Triclinic InGa2Sb3As2P4 from first principles

This crystal was built from GaAlP2 (R3m; itself made from AlP by substitution) by replacing 33.3% of the Ga by In in an ordered pattern, then replacing 33.3% of the P by As in an ordered pattern, then replacing Al by Sb.

We optimised the atoms and lattice with plane-wave PBEsol. For comparison we relaxed it with the machine-learned potential PET-MAD-S 1.6.

Computing times, on virtual CPUs of a shared Intel Xeon (Granite Rapids) server
Method | k-points | One run
PBEsol | 5×6×6 | 3.4 min on 4 CPUs
HSE06 | 3×3×3 | 5.1 min on 4 CPUs
PET-MAD-S 1.6 | n/a | under 1 s on 1 CPU
One run is the wall time to compute the 12-atom cell from scratch, at fixed geometry with those k-points, plus any analysis of its bands, orbitals and charges, which differs between methods.

The density of states is a broadened average over interpolated bands, and can be 20% or more from the value at the Fermi level itself. The formation energy's elemental references include orthorhombic P.

The crystal is triclinic (P1). Its primitive cell in POSCAR format:
InGa2Sb3As2P4
1.0
-2.1704 -1.2246 -5.8942
0.0174 -7.476 0.021
-6.4416 -3.7228 -0.0117
Sb As P In Ga
3 2 4 1 2
Direct
0.9693 0.1081 0.9526
0.9883 0.2758 0.2975
0.9313 0.6285 0.7851
0.4363 0.3035 0.181
0.8844 0.7199 0.0982
0.3564 0.6576 0.5848
0.3898 0.0278 0.8392
0.9041 0.907 0.4196
0.9245 0.3805 0.5897
0.432 0.6805 0.1971
0.5065 0.9716 0.5163
0.5273 0.3392 0.7889

At 0 K, PET-MAD-S 1.6 finds no imaginary vibration in a supercell of 24 atoms. In PBEsol it is unstable against its elements.

Property | PBEsol | PET-MAD-S 1.6
Formation energy (eV/atom) | 0.042 | −0.001
Volume per atom (Å³) | 23.67 | 24.76
Bulk modulus (GPa) | n/a | 46
Density of states within 0.4 eV of E_F (states/eV per atom) | 0.19 | n/a

It has no band gap in PBEsol.